Computed properties of Y2ScAlN4 (C2/m)

Y2ScAlN4 was modelled from Y2ScInN4 (C2/m; itself made from ScN by substitution) by replacing In by Al.

Method
PBEsol: plane-wave DFT (VASP), gave the structure
HSE06: hybrid DFT (VASP), at the PBEsol geometry
PET-OMat-S+D3(BJ): machine-learned potential, relaxed for itself
LAK: meta-GGA DFT (VASP), at the PBEsol geometry

Computing times, on virtual CPUs of a shared Intel Xeon server
Method | k-points | One run
PBEsol (VASP) | 8×8×4 | 2.8 min on 1 CPU
LAK (VASP) | 8×8×4 | 10 min on 1 CPU
HSE06 (VASP) | 4×4×3 | 8.2 min on 8 CPUs
PET-OMat-S+D3(BJ) | n/a | under 1 s on 1 CPU
One run is the wall time to compute the 8-atom cell from scratch, at fixed geometry with those k-points, plus any analysis of its bands, orbitals and charges, which differs between methods.

Structure
The crystal is monoclinic (C2/m). Its primitive cell in POSCAR format:
Y2ScAlN4
1.0
5.3397 -1.6181 0.0259
5.3397 1.6181 0.0259
-0.9435 0 5.5832
N Sc Y Al
4 1 2 1
Direct
0.1179 0.1179 0.8709
0.3896 0.3896 0.6197
0.6104 0.6104 0.3803
0.8821 0.8821 0.1291
0.5 0.5 0
0.7513 0.7513 0.7476
0.2487 0.2487 0.2524
0 0 0.5

Y has 6 N at 2.34 to 2.38 Å; Sc has 6 N at 2.24 to 2.28 Å; Al has 6 N at 2.17 to 2.27 Å.

Properties
Property | Method and value
Band gap (eV) | PBEsol gives 0.19, HSE06 gives 1.29, LAK gives 0.92
Formation energy (eV/atom) | PBEsol gives −1.637, PET-OMat-S+D3(BJ) gives −1.678
Volume per atom (Å³) | PBEsol gives 12.07, PET-OMat-S+D3(BJ) gives 12.10
Bulk modulus (GPa) | PBEsol gives 189, PET-OMat-S+D3(BJ) gives 184
Harmonic-mean electron mass (m_e) | LAK gives 0.302
Harmonic-mean hole mass (m_e) | LAK gives 0.46
Shear modulus (GPa) | PBEsol gives 115, PET-OMat-S+D3(BJ) gives 113
Debye temperature from elasticity (K) | PBEsol gives 673, PET-OMat-S+D3(BJ) gives 667

Stability
At 0 K, PBEsol finds no imaginary vibration at the zone centre.